Relaxed structures: La3LuO6

One point defect at a time was put into La3LuO6: O vacancy (site 1 of 2); Lu interstitial. The perfect cell has 40 atoms. Its lattice was held, and the atoms relaxed.

La3LuO6 (R-3), relaxed in r2SCAN:
{"group": "R-3", "cell": {"a": 10.103, "c": 11.667}, "sites": [["La", "18f", 0.0392, 0.2664, 0.7075], ["Lu", "3a", 0, 0, 0], ["Lu", "3b", 0, 0, 0.5], ["O", "18f", 0.0272, 0.1838, 0.3807], ["O", "18f", 0.0307, 0.2089, 0.9055]]}

A neutral O vacancy (site 1 of 2) in La3LuO6 (R-3), 40-atom cell, relaxed in r2SCAN:
39
Lattice="-5.0513 2.9164 -7.7779 0 5.8327 7.7779 5.0513 2.9164 -7.7779" pbc="T T T"
O -1.068 4.475 -11.13
O 1.74 5.621 -11.135
O -0.629 7.452 -11.122
Lu 0.015 5.845 -9.748
O 0.656 4.221 -8.365
O -1.736 6.064 -8.388
O 1.057 7.19 -8.325
Lu -0.005 11.649 -7.751
La -1.544 3.818 -7.458
La -0.948 8.127 -7.279
La 2.456 5.492 -7.241
O -3.802 4.456 -6.698
O 0.758 9.816 -6.685
O 3.099 3.191 -6.635
O -0.709 7.696 -4.962
O 2.028 5.618 -4.913
La -3.542 4.912 -4.404
La 0.964 9.363 -4.375
La 2.518 3.272 -4.338
Lu 0.063 5.895 -3.85
La -2.554 8.405 -3.453
La 3.543 6.78 -3.383
La -0.945 2.265 -3.326
O -1.955 6.052 -2.861
O 0.699 4.017 -2.771
O 1.228 7.41 -2.762
O 3.838 7.175 -1.061
O -3.145 8.447 -1.15
O -0.766 1.831 -1.036
La -2.508 6.148 -0.527
La 0.933 3.512 -0.447
La 1.563 7.824 -0.447
O -0.67 7.421 0.475
O -1.092 4.47 0.559
O 1.72 5.59 0.583
Lu -0.031 5.859 1.934
O 0.656 4.225 3.293
O -1.712 6.077 3.356
O 1.044 7.19 3.365

A neutral O vacancy (site 1 of 2) in La3LuO6 (R-3), 40-atom cell, relaxed in PBEsol:
39
Lattice="-5.0125 2.894 -7.7263 0 5.788 7.7263 5.0125 2.894 -7.7263" pbc="T T T"
O -1.06 4.44 -11.069
O 1.731 5.579 -11.073
O -0.621 7.399 -11.057
Lu 0.016 5.799 -9.685
O 0.65 4.187 -8.3
O -1.726 6.016 -8.328
O 1.05 7.135 -8.265
Lu -0.005 11.558 -7.697
La -1.531 3.789 -7.413
La 2.434 5.451 -7.188
La -0.939 8.061 -7.23
O -3.761 4.428 -6.657
O 3.066 3.169 -6.594
O 0.756 9.727 -6.648
O 2.023 5.57 -4.873
O -0.706 7.644 -4.925
La -3.518 4.876 -4.376
La 2.495 3.247 -4.31
La 0.956 9.292 -4.349
Lu 0.065 5.854 -3.823
La 3.518 6.731 -3.358
La -2.534 8.34 -3.428
La -0.937 2.241 -3.294
O -1.951 6.004 -2.852
O 0.69 3.975 -2.758
O 1.227 7.361 -2.75
O -3.111 8.379 -1.137
O -0.763 1.827 -1.017
O 3.802 7.112 -1.048
La -2.489 6.1 -0.526
La 0.925 3.486 -0.442
La 1.552 7.765 -0.444
O -1.087 4.437 0.55
O -0.667 7.369 0.462
O 1.708 5.548 0.572
Lu -0.032 5.819 1.921
O 0.652 4.191 3.276
O -1.701 6.031 3.343
O 1.034 7.137 3.356

A neutral O vacancy (site 1 of 2) in La3LuO6 (R-3), 40-atom cell, relaxed in r2SCAN+rVV10:
39
Lattice="-5.0393 2.9094 -7.7451 0 5.8189 7.7451 5.0393 2.9094 -7.7451" pbc="T T T"
O -1.066 4.463 -11.083
O 1.736 5.608 -11.088
O -0.627 7.436 -11.074
Lu 0.016 5.83 -9.707
O -1.734 6.05 -8.356
O 0.655 4.209 -8.332
O 1.055 7.172 -8.292
Lu -0.005 11.621 -7.717
La -1.541 3.808 -7.428
La -0.945 8.108 -7.251
La 2.45 5.479 -7.212
O -3.796 4.446 -6.67
O 0.762 9.795 -6.657
O 3.094 3.178 -6.604
O 2.024 5.609 -4.892
O -0.71 7.675 -4.942
La -3.532 4.9 -4.383
La 0.962 9.339 -4.354
La 2.513 3.265 -4.314
Lu 0.063 5.881 -3.835
La 3.537 6.765 -3.37
La -2.548 8.385 -3.442
La -0.943 2.263 -3.314
O -1.949 6.031 -2.85
O 0.699 4.011 -2.757
O 1.222 7.395 -2.75
O 3.833 7.154 -1.056
O -3.14 8.431 -1.148
O -0.77 1.824 -1.03
La -2.503 6.134 -0.524
La 0.93 3.504 -0.441
La 1.56 7.806 -0.441
O -0.67 7.405 0.472
O -1.092 4.459 0.559
O 1.717 5.577 0.583
Lu -0.032 5.847 1.926
O 0.655 4.214 3.275
O -1.708 6.064 3.342
O 1.041 7.175 3.35

A neutral Lu interstitial in La3LuO6 (R-3), 40-atom cell, spin-polarized, relaxed in r2SCAN:
{"group": "R3", "cell": {"a": 10.103, "c": 23.334}, "sites": [["La", "9b", 0.028, 0.4126, 0.3205], ["La", "9b", 0.0461, 0.2715, 0.1499], ["La", "9b", 0.1081, 0.7003, 0.5235], ["La", "9b", 0.109, 0.6873, 0.0236], ["Lu", "3a", 0, 0, 0.0065], ["Lu", "3a", 0, 0, 0.2479], ["Lu", "3a", 0, 0, 0.4736], ["Lu", "3a", 0, 0, 0.6014], ["Lu", "3a", 0, 0, 0.7467], ["O", "9b", 0.0117, 0.1802, 0.3029], ["O", "9b", 0.0254, 0.1824, 0.8043], ["O", "9b", 0.0335, 0.1983, 0.5542], ["O", "9b", 0.0481, 0.2108, 0.0536], ["O", "9b", 0.1323, 0.6888, 0.1253], ["O", "9b", 0.1602, 0.6922, 0.6223], ["O", "9b", 0.174, 0.1419, 0.6757], ["O", "9b", 0.1784, 0.6995, 0.8564]]}

A neutral Lu interstitial in La3LuO6 (R-3), 40-atom cell, spin-polarized, relaxed in PBEsol:
{"group": "R3", "cell": {"a": 10.025, "c": 23.179}, "sites": [["La", "9b", 0.0272, 0.4124, 0.3186], ["La", "9b", 0.0451, 0.271, 0.15], ["La", "9b", 0.1066, 0.688, 0.0235], ["La", "9b", 0.1089, 0.7006, 0.5233], ["Lu", "3a", 0, 0, 0.0071], ["Lu", "3a", 0, 0, 0.2488], ["Lu", "3a", 0, 0, 0.4751], ["Lu", "3a", 0, 0, 0.6015], ["Lu", "3a", 0, 0, 0.7463], ["O", "9b", 0.0121, 0.179, 0.3055], ["O", "9b", 0.0256, 0.1823, 0.8048], ["O", "9b", 0.034, 0.1995, 0.5526], ["O", "9b", 0.0472, 0.2123, 0.0538], ["O", "9b", 0.1329, 0.6898, 0.1244], ["O", "9b", 0.1569, 0.6884, 0.6228], ["O", "9b", 0.1748, 0.1423, 0.6749], ["O", "9b", 0.1781, 0.699, 0.857]]}

A neutral Lu interstitial in La3LuO6 (R-3), 40-atom cell, spin-polarized, relaxed in r2SCAN+rVV10:
{"group": "R3", "cell": {"a": 10.079, "c": 23.235}, "sites": [["La", "9b", 0.0276, 0.4126, 0.3207], ["La", "9b", 0.0465, 0.2722, 0.1504], ["La", "9b", 0.1085, 0.6873, 0.0234], ["La", "9b", 0.1085, 0.7001, 0.5234], ["Lu", "3a", 0, 0, 0.007], ["Lu", "3a", 0, 0, 0.2478], ["Lu", "3a", 0, 0, 0.4737], ["Lu", "3a", 0, 0, 0.6014], ["Lu", "3a", 0, 0, 0.7465], ["O", "9b", 0.0121, 0.1808, 0.3026], ["O", "9b", 0.0254, 0.1826, 0.8039], ["O", "9b", 0.0334, 0.1984, 0.554], ["O", "9b", 0.0483, 0.2107, 0.0539], ["O", "9b", 0.1318, 0.6881, 0.1252], ["O", "9b", 0.1591, 0.6907, 0.6226], ["O", "9b", 0.174, 0.142, 0.6754], ["O", "9b", 0.1781, 0.6997, 0.8565]]}
